Crystal record: Ta4O5 (I4/m)

Ta4O5 was built from Ta4N5 (I4/m) by replacing N by O.

The geometry is from r2SCAN (VASP, 520 eV cutoff) under symmetry constraints. Single-point runs followed with RPA@r2SCAN (VASP). Values from PBEsol (GPAW) follow a separate relaxation.

Computing times, on virtual CPUs of a shared Intel Xeon server
Method | k-points | One run
r2SCAN (VASP) | 9×9×9 | not given
PBEsol (GPAW) | 9×9×9 | 3.5 min on 8 CPUs
RPA@r2SCAN (VASP) | n/a | not given
One run is the wall time to compute the 9-atom cell from scratch, at fixed geometry with those k-points, plus any analysis of its bands, orbitals and charges, which differs between methods. The RPA's time for a cell covers about twenty starts of its program, on the primitive cell and several k-meshes, which count as one run.

A machine-learned potential finds that this structure, once disturbed, distorts and gains at least 136 meV per atom. The RPA's numerical error is about 5 meV per atom in a crystal with a clear gap and 15 in one without, or at times three times that, so it doesn't resolve smaller differences. The density of states is a broadened average over interpolated bands, and can be 20% or more from the value at the Fermi level itself.

Formation energy (eV/atom): r2SCAN gives −1.878, PBEsol gives −1.828, RPA@r2SCAN gives −1.851
Volume per atom (Å³): r2SCAN gives 11.00, PBEsol gives 10.77
Density of states at E_F (states/eV per atom): r2SCAN gives 0.30, PBEsol gives 0.27

It has no band gap in r2SCAN, and the states at the Fermi level are mainly Ta d. The machine-learned potential SevenNet-l3i5 has no result, as it relaxes the crystal to another structure.

data_Ta4O5
_symmetry_space_group_name_H-M 'I4/m'
_symmetry_Int_Tables_number 87
_cell_length_a 6.826
_cell_length_b 6.826
_cell_length_c 4.248
_cell_angle_alpha 90
_cell_angle_beta 90
_cell_angle_gamma 90
loop_
_atom_site_label
_atom_site_fract_x
_atom_site_fract_y
_atom_site_fract_z
O1 0 0 0
O2 0.3876 0.2355 0
Ta1 0.0842 0.3109 0